Relaxed structures: CoTeBr

One point defect at a time was put into CoTeBr: Co vacancy; Br vacancy; Te vacancy. The perfect cell has 36 atoms. Its lattice was held, and the atoms relaxed.

CoTeBr (started in Cm), relaxed in r2SCAN+rVV10:
{"group": "R3m", "cell": {"a": 3.592, "c": 18.799}, "sites": [["Br", "3a", 0, 0, 0.2573], ["Co", "3a", 0, 0, 0.9993], ["Te", "3a", 0, 0, 0.7401]]}

A neutral Co vacancy in CoTeBr (Cm), 36-atom cell, spin-polarized, relaxed in r2SCAN+rVV10:
35
Lattice="-1.7959 -7.258 -6.2665 7.1836 -2.0737 6.2665 -3.5918 -8.2949 6.2665" pbc="T T T"
Br 1.792 -7.252 -1.469
Br 0.003 -4.154 -1.469
Br -0.002 -10.359 -1.405
Br -1.803 -7.262 -1.414
Co -3.632 -12.501 -0.018
Co -1.796 -9.338 0.005
Co 1.857 -9.331 -0.038
Co 0.004 -6.219 -0.031
Te -3.617 -14.53 1.371
Te -1.804 -11.427 1.393
Te 1.824 -11.389 1.373
Te 0.027 -8.288 1.384
Te 3.49 -8.189 1.417
Te -1.776 -5.165 1.384
Te 1.787 -5.189 1.377
Te 0.041 -2.215 1.417
Br 1.798 -15.421 4.779
Br 0.004 -12.44 4.847
Br -1.68 -9.396 4.779
Br 0.001 -6.22 4.836
Br 5.303 -3.16 4.788
Br 3.603 -12.436 4.879
Br 1.807 -9.325 4.879
Br 3.599 -6.228 4.862
Co 0.015 -14.523 6.221
Co -1.794 -11.389 6.221
Co -0.071 -8.3 6.248
Co 5.419 -5.132 6.229
Co 1.8 -11.403 6.277
Co 3.586 -8.292 6.271
Co 1.802 -5.181 6.261
Te 1.789 -13.494 7.646
Te -0.016 -10.367 7.646
Te 3.601 -10.363 7.683
Te 1.773 -7.254 7.66

A neutral Co vacancy in CoTeBr (Cm), 36-atom cell, spin-polarized, relaxed in rVV10 (doubtful: it relaxed to a cell whose proportions differ from the given one's by over 8%):
35
Lattice="-1.8338 -7.4111 -6.1812 7.3351 -2.1174 6.1812 -3.6675 -8.4698 6.1812" pbc="T T T"
Br 1.828 -7.407 -1.5
Br 0.001 -4.242 -1.5
Br 0.006 -10.575 -1.429
Br -1.843 -7.416 -1.446
Co -3.711 -12.779 0.001
Co 0.013 -12.697 0.012
Co -1.838 -9.534 0.016
Co 1.905 -9.53 -0.015
Co -0.001 -6.353 -0.028
Te -3.697 -14.839 1.4
Te -1.841 -11.661 1.401
Te 1.865 -11.628 1.395
Te 0.022 -8.462 1.387
Te 3.581 -8.368 1.437
Te -1.816 -5.278 1.387
Te 1.819 -5.302 1.377
Te 0.045 -2.243 1.437
Br 1.836 -15.753 4.673
Br -0.004 -12.707 4.737
Br -1.722 -9.591 4.673
Br 0.004 -6.35 4.729
Br 5.43 -3.217 4.693
Br 3.676 -12.697 4.765
Br 1.845 -9.525 4.765
Br 3.681 -6.353 4.752
Co 0.017 -14.838 6.147
Co -1.839 -11.623 6.147
Co 1.836 -11.645 6.207
Co -0.086 -8.47 6.183
Co 3.66 -8.471 6.197
Co 5.536 -5.231 6.167
Te 1.824 -13.781 7.573
Te -0.02 -10.587 7.573
Te 3.676 -10.582 7.608
Te 1.817 -7.409 7.582

A neutral Br vacancy in CoTeBr (Cm), 36-atom cell, spin-polarized, relaxed in r2SCAN+rVV10:
35
Lattice="-1.7959 -7.258 -6.2665 7.1836 -2.0737 6.2665 -3.5918 -8.2949 6.2665" pbc="T T T"
Br -0.023 -10.334 -1.435
Br 1.748 -7.257 -1.436
Br -0.023 -4.189 -1.436
Co -0.017 -12.452 0.01
Co -3.582 -12.436 -0.009
Co -1.793 -9.416 0.026
Co 1.796 -9.336 -0.025
Co 0.072 -6.18 0.033
Te -3.61 -14.526 1.364
Te -1.805 -11.47 1.442
Te 1.801 -11.402 1.375
Te -0.016 -8.286 1.353
Te 3.595 -8.302 1.364
Te -1.796 -5.202 1.353
Te 1.864 -5.145 1.444
Te -0.004 -2.067 1.364
Br 1.794 -15.54 4.819
Br -0.004 -12.445 4.836
Br 3.616 -12.406 4.827
Br -1.786 -9.34 4.819
Br 1.839 -9.329 4.827
Br 3.61 -6.258 4.831
Br 0.006 -6.218 4.841
Br 5.384 -3.113 4.808
Co 1.796 -11.405 6.244
Co 5.384 -5.182 6.241
Co -0.007 -14.508 6.258
Co -1.792 -11.416 6.258
Co 0.01 -8.289 6.257
Co 3.52 -8.25 6.293
Te 1.801 -13.474 7.64
Te 0.007 -10.367 7.64
Te 3.613 -10.356 7.618
Te 1.735 -7.234 7.709
Co 3.592 -10.369 12.489

A neutral Br vacancy in CoTeBr (Cm), 36-atom cell, spin-polarized, relaxed in rVV10 (doubtful: it relaxed to a cell whose proportions differ from the given one's by over 8%):
35
Lattice="-1.8338 -7.4111 -6.1812 7.3351 -2.1174 6.1812 -3.6675 -8.4698 6.1812" pbc="T T T"
Br -0.03 -10.541 -1.459
Br 1.768 -7.409 -1.466
Br -0.031 -4.293 -1.466
Co -3.652 -12.689 0.01
Co -0.015 -12.714 0.034
Co -1.83 -9.599 0.042
Co 1.835 -9.534 -0.013
Co 0.058 -6.319 0.042
Co 3.65 -6.346 0.006
Co 1.831 -3.195 0.006
Te -3.685 -14.832 1.373
Te -1.838 -11.691 1.448
Te 1.844 -11.64 1.386
Te -0.022 -8.456 1.362
Te 3.67 -8.48 1.373
Te -1.833 -5.319 1.362
Te 1.881 -5.266 1.445
Te -0.008 -2.11 1.373
Br 1.83 -15.865 4.706
Br -0.007 -12.709 4.72
Br 3.702 -12.656 4.718
Br -1.822 -9.54 4.706
Br 1.894 -9.523 4.718
Br 3.692 -6.402 4.722
Br 0.011 -6.346 4.737
Br 5.499 -3.177 4.69
Co 1.831 -11.647 6.174
Co 0.021 -8.464 6.191
Co 3.608 -8.432 6.223
Co 5.497 -5.29 6.169
Te 3.696 -10.571 7.544
Te 1.833 -13.757 7.564
Te 0.005 -10.591 7.564
Te 1.793 -7.392 7.63
Co 3.67 -10.586 12.329

A neutral Te vacancy in CoTeBr (Cm), 36-atom cell, spin-polarized, relaxed in r2SCAN+rVV10 (doubtful):
35
Lattice="-1.7959 -7.258 -6.2665 7.1836 -2.0737 6.2665 -3.5918 -8.2949 6.2665" pbc="T T T"
Br 1.668 -7.332 -1.504
Br -0.012 -10.392 -1.414
Br -1.822 -7.256 -1.414
Br 0.002 -4.145 -1.415
Co -3.546 -12.47 -0.105
Co -5.381 -15.54 0.007
Co -1.821 -9.346 0.006
Co 1.775 -9.332 -0.01
Co -0.01 -6.239 -0.01
Te -3.577 -14.496 1.403
Te -1.807 -11.429 1.407
Te 1.798 -11.399 1.399
Te -0.018 -8.305 1.388
Te 3.576 -8.278 1.393
Te -1.789 -5.186 1.399
Te 1.803 -5.207 1.393
Te 0.015 -2.065 1.411
Br 1.794 -15.525 4.84
Br 0.023 -12.458 4.84
Br 3.558 -12.462 4.84
Br 1.808 -9.217 4.774
Br 0.106 -6.268 4.774
Br -1.784 -9.325 4.854
Br 3.633 -6.197 4.865
Br 5.391 -3.11 4.851
Co -0.058 -14.55 6.139
Co 1.794 -11.352 6.161
Co -1.781 -11.406 6.273
Co 0.022 -8.282 6.257
Co 3.589 -8.287 6.265
Co 1.801 -5.191 6.265
Co 5.406 -5.173 6.283
Te 0.025 -10.366 7.669
Te 3.566 -10.367 7.674
Te 1.806 -7.252 7.662

A neutral Te vacancy in CoTeBr (Cm), 36-atom cell, spin-polarized, relaxed in rVV10 (doubtful: it relaxed to a cell whose proportions differ from the given one's by over 8%):
35
Lattice="-1.8338 -7.4111 -6.1812 7.3351 -2.1174 6.1812 -3.6675 -8.4698 6.1812" pbc="T T T"
Co -1.83 -7.415 -6.155
Br 1.724 -7.474 -1.515
Br -0.019 -10.604 -1.442
Br -1.858 -7.42 -1.442
Br 0.007 -4.227 -1.444
Co -3.612 -12.741 -0.099
Co -1.847 -9.536 0.023
Co 1.815 -9.527 0.008
Co -0.009 -6.369 0.008
Co 1.833 -3.171 0.027
Te -3.661 -14.794 1.403
Te -1.858 -11.668 1.406
Te 1.833 -11.64 1.405
Te -0.018 -8.48 1.4
Te 3.663 -8.441 1.396
Te -1.829 -5.297 1.405
Te 1.857 -5.312 1.396
Te 0.012 -2.111 1.424
Br -1.829 -9.526 4.745
Br 1.844 -9.429 4.666
Br 0.091 -6.394 4.666
Br 3.712 -6.327 4.733
Br 5.512 -3.174 4.738
Br 1.833 -15.84 4.773
Br 0.035 -12.726 4.773
Br 3.62 -12.732 4.774
Co -0.062 -14.858 6.071
Co 1.83 -11.58 6.082
Co 0.019 -8.459 6.183
Co 3.666 -8.462 6.188
Co 1.84 -5.299 6.188
Co 5.519 -5.284 6.213
Te 0.027 -10.595 7.584
Te 3.636 -10.597 7.587
Te 1.843 -7.406 7.58
